Relaxed structures: Sr2TlInI6

One point defect at a time was put into Sr2TlInI6: I vacancy (site 1 of 2); I interstitial. The perfect cell has 30 atoms. Its lattice was held, and the atoms relaxed.

Sr2TlInI6 (R3), relaxed in r2SCAN (VASP):
{"group": "R3", "cell": {"a": 8.646, "c": 22.275}, "sites": [["I", "9b", 0.0541, 0.7032, 0.7742], ["I", "9b", 0.056, 0.3532, 0.2732], ["In", "3a", 0, 0, 0.5], ["Sr", "3a", 0, 0, 0.2], ["Sr", "3a", 0, 0, 0.7007], ["Tl", "3a", 0, 0, 0.9985]]}

Sr2TlInI6 (R3), relaxed in PBEsol (VASP):
{"group": "R3", "cell": {"a": 8.497, "c": 21.855}, "sites": [["I", "9b", 0.0498, 0.6953, 0.7735], ["I", "9b", 0.0525, 0.3565, 0.2726], ["In", "3a", 0, 0, 0.5011], ["Sr", "3a", 0, 0, 0.2008], ["Sr", "3a", 0, 0, 0.7015], ["Tl", "3a", 0, 0, 0]]}

A neutral I vacancy (site 1 of 2) in Sr2TlInI6 (R3), 30-atom cell, spin-polarized, relaxed in r2SCAN (VASP):
29
Lattice="-8.6457 0 0 4.3228 -7.4874 0 0 0 22.2746" pbc="T T T"
Tl 0 -0.056 0.017
I -1.775 -2.83 1.327
I -5.334 -0.172 1.325
I -5.837 -4.606 1.353
Sr -0.001 -5.014 3.022
In -4.309 -2.514 3.711
I 1.561 -7.086 5.065
I -2.592 -5.332 5.079
I 1.037 -2.574 5.055
Sr -0.036 -0.016 6.841
Tl -0.031 -4.942 7.445
I -1.611 -2.176 8.763
I -1.866 -7.463 9.035
I -5.414 -5.12 8.961
Sr -4.418 -2.333 10.374
In -4.037 -6.373 11.708
I -7.016 -2.749 12.385
I -3.113 -0.112 12.42
Sr 0.083 -5.043 14.089
Tl -4.145 -2.98 14.329
I -1.6 -7.144 15.955
I 2.607 -5.317 16.121
I -1.092 -2.739 16.124
Sr 0.02 -0.102 17.761
In -0.064 -5.111 18.458
I -3.279 -5.201 19.837
I -2.564 -0.342 19.837
I -7.154 -2.199 19.851
Sr -4.332 -2.553 21.493

A neutral I vacancy (site 1 of 2) in Sr2TlInI6 (R3), 30-atom cell, spin-polarized, relaxed in PBEsol (VASP):
29
Lattice="-8.4965 0 0 4.2483 -7.3582 0 0 0 21.8552" pbc="T T T"
I -5.702 -4.545 1.349
I -1.755 -2.738 1.305
I -5.294 -0.178 1.309
Sr -0.007 -4.924 2.959
In -4.237 -2.454 3.612
I 1.471 -6.987 5.028
I -2.545 -5.14 5.029
I 1.059 -2.535 4.964
Sr -0.014 0 6.701
Tl -0.001 -4.809 7.316
I -1.762 -7.341 8.843
I -5.335 -5.049 8.793
I -1.371 -2.069 8.822
Sr -4.273 -2.336 10.196
In -3.99 -6.669 11.362
I -6.901 -2.592 12.148
I -3.014 -0.132 12.229
Sr -0.017 -4.923 13.732
Tl -4.123 -2.868 14.123
I -1.524 -7.065 15.66
I 2.495 -5.194 15.777
I -1.13 -2.694 15.821
Sr 0 -0.074 17.386
In -0.063 -5.028 18.051
I -3.2 -5.12 19.461
I -7.097 -2.179 19.474
I -2.538 -0.277 19.467
Sr -4.281 -2.501 21.064
Tl -0.016 -0.051 21.818

A neutral I interstitial in Sr2TlInI6 (R3), 30-atom cell, spin-polarized, relaxed in r2SCAN (VASP):
31
Lattice="-8.6457 0 0 4.3228 -7.4874 0 0 0 22.2746" pbc="T T T"
I 1.442 -4.244 0.152
I -5.35 -0.554 1.598
I -2.066 -3.12 1.654
Sr 0.33 -5.37 3.028
I -5.008 -6.028 3.057
In -4.154 -3.005 3.83
I 1.448 -2.798 4.957
I -2.119 -4.885 5.412
I -3.346 -0.393 5.354
Sr -4.329 -7.435 6.141
Tl 0.068 -4.975 8.026
I -5.128 -5.079 8.4
I -6.196 -0.317 8.532
I -1.368 -1.918 8.624
Sr -4.253 -2.403 10.149
In -4.236 -7.394 10.946
I 0.99 -7.44 12.181
I -2.696 -4.407 12.231
I -6.842 -2.752 12.181
Sr 0.036 -4.846 13.976
Tl -4.303 -2.31 14.688
I -1.528 -6.88 16.004
I 2.576 -5.119 16.102
I -1.052 -2.551 16.1
Sr -4.32 -7.364 17.705
In 0.122 -4.887 18.613
I -6.679 -1.967 19.238
I -2.456 -0.553 19.87
I -3.183 -5.36 20.103
Sr -4.42 -2.687 21.485
Tl 0.204 -0.757 22.149

A neutral I interstitial in Sr2TlInI6 (R3), 30-atom cell, spin-polarized, relaxed in PBEsol (VASP):
31
Lattice="-8.4965 0 0 4.2483 -7.3582 0 0 0 21.8552" pbc="T T T"
I 1.374 -4.197 0.094
I -1.982 -3.035 1.607
I -5.309 -0.634 1.633
I -4.947 -5.901 2.946
Sr 0.291 -5.277 2.964
In -4.149 -2.904 3.714
I 1.411 -2.807 4.944
I -2.138 -4.769 5.287
I -3.317 -0.308 5.291
Sr -4.274 -7.293 6.012
Tl 0.118 -4.914 7.704
I -5.036 -5.008 8.28
I -1.303 -1.925 8.444
I -6.085 -0.271 8.359
Sr -4.166 -2.339 9.954
In -4.17 -7.245 10.72
I 1.041 -7.311 11.974
I -2.707 -4.359 12.046
I -6.712 -2.609 12
Sr 0.044 -4.741 13.712
Tl -4.205 -2.261 14.396
I -1.42 -6.776 15.763
I 2.549 -4.953 15.819
I -1.072 -2.563 15.884
Sr -4.244 -7.226 17.348
In 0.126 -4.85 18.282
I -6.568 -1.943 18.872
I -2.434 -0.499 19.503
I -3.063 -5.317 19.751
Sr -4.328 -2.678 21.075
Tl 0.207 -0.818 21.663
